Relaxed structures: BN

In BN, one N atom in 36 was replaced by C or S. All runs used one cell of 72 atoms, in which the atoms and the lattice relaxed.

C substituting for N in BN (P63mc), 1 in 36, relaxed in PBE:
{"group": "P3m1", "cell": {"a": 7.671, "c": 8.466}, "sites": [["B", "1a", 0, 0, 0.4998], ["B", "1a", 0, 0, 0.9995], ["B", "1b", "1/3", "2/3", 0.4999], ["B", "1b", "1/3", "2/3", 0], ["B", "1c", "2/3", "1/3", 0.5001], ["B", "1c", "2/3", "1/3", 0.9998], ["B", "3d", 0.2221, 0.4442, 0.25], ["B", "3d", 0.2223, 0.4445, 0.7497], ["B", "3d", 0.2229, 0.1114, 0.75], ["B", "3d", 0.2233, 0.1116, 0.2477], ["B", "3d", 0.5555, 0.111, 0.7498], ["B", "3d", 0.5557, 0.1113, 0.2495], ["B", "6e", 0, 0.3334, 0.9994], ["B", "6e", 0.333, 0.0003, 0.4999], ["C", "1a", 0, 0, 0.3146], ["N", "1a", 0, 0, 0.813], ["N", "1b", "1/3", "2/3", 0.3127], ["N", "1b", "1/3", "2/3", 0.8127], ["N", "1c", "2/3", "1/3", 0.3129], ["N", "1c", "2/3", "1/3", 0.8128], ["N", "3d", 0.2222, 0.4444, 0.0628], ["N", "3d", 0.2222, 0.4444, 0.5627], ["N", "3d", 0.2238, 0.1119, 0.0613], ["N", "3d", 0.2239, 0.1119, 0.5649], ["N", "3d", 0.5556, 0.1112, 0.5629], ["N", "3d", 0.5556, 0.1113, 0.0628], ["N", "6e", 0.0001, 0.3346, 0.313], ["N", "6e", 0.0003, 0.3339, 0.8128]]}

S substituting for N in BN (P63mc), 1 in 36, spin-polarized, relaxed in PBE:
{"group": "P3m1", "cell": {"a": 7.715, "c": 8.516}, "sites": [["B", "1a", 0, 0, 0.5247], ["B", "1a", 0, 0, 0.999], ["B", "1b", "1/3", "2/3", 0.4993], ["B", "1b", "1/3", "2/3", 0.9992], ["B", "1c", "2/3", "1/3", 0.4998], ["B", "1c", "2/3", "1/3", 0.9986], ["B", "3d", 0.2225, 0.445, 0.7493], ["B", "3d", 0.2226, 0.4451, 0.2486], ["B", "3d", 0.2254, 0.1127, 0.7531], ["B", "3d", 0.2517, 0.1259, 0.24], ["B", "3d", 0.5556, 0.1112, 0.7494], ["B", "3d", 0.556, 0.1119, 0.2488], ["B", "6e", 0, 0.3334, 0.5006], ["B", "6e", 0.0004, 0.3353, 0.9976], ["N", "1a", 0, 0, 0.8151], ["N", "1b", "1/3", "2/3", 0.3122], ["N", "1b", "1/3", "2/3", 0.8125], ["N", "1c", "2/3", "1/3", 0.3128], ["N", "1c", "2/3", "1/3", 0.8125], ["N", "3d", 0.2222, 0.4445, 0.0624], ["N", "3d", 0.2223, 0.4447, 0.5624], ["N", "3d", 0.2261, 0.113, 0.5697], ["N", "3d", 0.2271, 0.1136, 0.0592], ["N", "3d", 0.5556, 0.1111, 0.0621], ["N", "3d", 0.5556, 0.1111, 0.5632], ["N", "6e", 0.0007, 0.3347, 0.8131], ["N", "6e", 0.3378, 0.0009, 0.3123], ["S", "1a", 0, 0, 0.3179]]}
